Relaxed structures: Ti3Sn

Films of Ti3Sn with (100) faces were cut to different thicknesses. Each has the bulk's composition, and bare surfaces. The in-plane lattice was held at the bulk's, and all atoms relaxed.

Ti3Sn (I4/mmm), relaxed in r2SCAN:
{"group": "I4/mmm", "cell": {"a": 4.04, "c": 8.794}, "sites": [["Sn", "2b", 0, 0, 0.5], ["Ti", "2a", 0, 0, 0], ["Ti", "4d", 0, 0.5, 0.25]]}

Ti3Sn (I4/mmm), relaxed in PBEsol:
{"group": "I4/mmm", "cell": {"a": 4.003, "c": 8.708}, "sites": [["Sn", "2b", 0, 0, 0.5], ["Ti", "2a", 0, 0, 0], ["Ti", "4d", 0, 0.5, 0.25]]}

Ti3Sn (I4/mmm), relaxed in r2SCAN+D3(BJ):
{"group": "I4/mmm", "cell": {"a": 4.014, "c": 8.731}, "sites": [["Sn", "2b", 0, 0, 0.5], ["Ti", "2a", 0, 0, 0], ["Ti", "4d", 0, 0.5, 0.25]]}

The (100) surface of Ti3Sn (I4/mmm), 4.0 Å film, relaxed in r2SCAN:
8
Lattice="8.7918 0 0 0 4.0408 0 0 0 15.0019" pbc="T T F"
Sn 0 2.02 6.386
Ti 2.126 0 6.6
Ti 6.666 0 6.6
Ti 4.396 2.02 6.592
Ti 0 0 8.41
Ti 2.27 2.02 8.402
Ti 6.521 2.02 8.402
Sn 4.396 0 8.616

The (100) surface of Ti3Sn (I4/mmm), 4.0 Å film, relaxed in PBEsol:
8
Lattice="8.7097 0 0 0 4.003 0 0 0 15.0019" pbc="T T F"
Sn 0 2.001 6.39
Ti 2.117 0 6.611
Ti 6.593 0 6.611
Ti 4.355 2.001 6.62
Ti 0 0 8.381
Ti 2.238 2.001 8.391
Ti 6.471 2.001 8.391
Sn 4.355 0 8.612

The (100) surface of Ti3Sn (I4/mmm), 4.0 Å film, relaxed in r2SCAN+D3(BJ):
8
Lattice="8.7305 0 0 0 4.0141 0 0 0 15.0019" pbc="T T F"
Sn 0 2.007 6.373
Ti 2.117 0 6.595
Ti 6.614 0 6.595
Ti 4.365 2.007 6.588
Ti 0 0 8.414
Ti 2.249 2.007 8.407
Ti 6.482 2.007 8.407
Sn 4.365 0 8.629

The (100) surface of Ti3Sn (I4/mmm), 6.0 Å film, relaxed in r2SCAN:
12
Lattice="8.7918 0 0 0 4.0408 0 0 0 17.0037" pbc="T T F"
Sn 0 2.02 6.379
Ti 2.126 0 6.608
Ti 6.666 0 6.608
Ti 4.396 2.02 6.555
Ti 0 0 8.502
Sn 4.396 0 8.502
Ti 2.274 2.02 8.502
Ti 6.518 2.02 8.502
Ti 2.126 0 10.396
Ti 6.666 0 10.396
Ti 4.396 2.02 10.449
Sn 0 2.02 10.624

The (100) surface of Ti3Sn (I4/mmm), 6.0 Å film, relaxed in PBEsol:
12
Lattice="8.7097 0 0 0 4.003 0 0 0 17.0037" pbc="T T F"
Sn 0 2.001 6.39
Ti 2.106 0 6.638
Ti 6.604 0 6.638
Ti 4.355 2.001 6.558
Ti 0 0 8.502
Sn 4.355 0 8.502
Ti 2.26 2.001 8.502
Ti 6.449 2.001 8.502
Ti 2.106 0 10.366
Ti 6.604 0 10.366
Ti 4.355 2.001 10.446
Sn 0 2.001 10.613

The (100) surface of Ti3Sn (I4/mmm), 6.0 Å film, relaxed in r2SCAN+D3(BJ):
12
Lattice="8.7305 0 0 0 4.0141 0 0 0 17.0037" pbc="T T F"
Sn 0 2.007 6.371
Ti 4.365 2.007 6.545
Ti 2.119 0 6.597
Ti 6.612 0 6.597
Ti 0 0 8.502
Sn 4.365 0 8.502
Ti 2.246 2.007 8.502
Ti 6.484 2.007 8.502
Ti 2.119 0 10.407
Ti 6.612 0 10.407
Ti 4.365 2.007 10.459
Sn 0 2.007 10.633

The (100) surface of Ti3Sn (I4/mmm), 8.0 Å film, relaxed in r2SCAN:
16
Lattice="8.7918 0 0 0 4.0408 0 0 0 19.0056" pbc="T T F"
Sn 0 2.02 6.301
Ti 4.396 2.02 6.546
Ti 2.137 0 6.616
Ti 6.654 0 6.616
Ti 0 0 8.421
Sn 4.396 0 8.507
Ti 2.202 2.02 8.489
Ti 6.59 2.02 8.489
Ti 2.194 0 10.517
Ti 6.598 0 10.517
Sn 0 2.02 10.499
Ti 4.396 2.02 10.584
Ti 2.258 2.02 12.39
Ti 6.533 2.02 12.39
Ti 0 0 12.46
Sn 4.396 0 12.704

The (100) surface of Ti3Sn (I4/mmm), 8.0 Å film, relaxed in PBEsol:
16
Lattice="8.7097 0 0 0 4.003 0 0 0 19.0056" pbc="T T F"
Sn 0 2.001 6.322
Ti 4.355 2.001 6.573
Ti 2.125 0 6.653
Ti 6.584 0 6.653
Ti 0 0 8.419
Sn 4.355 0 8.519
Ti 2.187 2.001 8.505
Ti 6.523 2.001 8.505
Ti 2.168 0 10.5
Ti 6.542 0 10.5
Sn 0 2.001 10.486
Ti 4.355 2.001 10.586
Ti 0 0 12.433
Ti 2.23 2.001 12.353
Ti 6.48 2.001 12.353
Sn 4.355 0 12.684

The (100) surface of Ti3Sn (I4/mmm), 8.0 Å film, relaxed in r2SCAN+D3(BJ):
16
Lattice="8.7305 0 0 0 4.0141 0 0 0 19.0056" pbc="T T F"
Sn 0 2.007 6.299
Ti 4.365 2.007 6.542
Ti 2.127 0 6.611
Ti 6.604 0 6.611
Ti 0 0 8.421
Sn 4.365 0 8.509
Ti 2.187 2.007 8.49
Ti 6.544 2.007 8.49
Ti 2.179 0 10.516
Ti 6.552 0 10.516
Sn 0 2.007 10.497
Ti 4.365 2.007 10.584
Ti 2.239 2.007 12.395
Ti 6.492 2.007 12.395
Ti 0 0 12.464
Sn 4.365 0 12.707
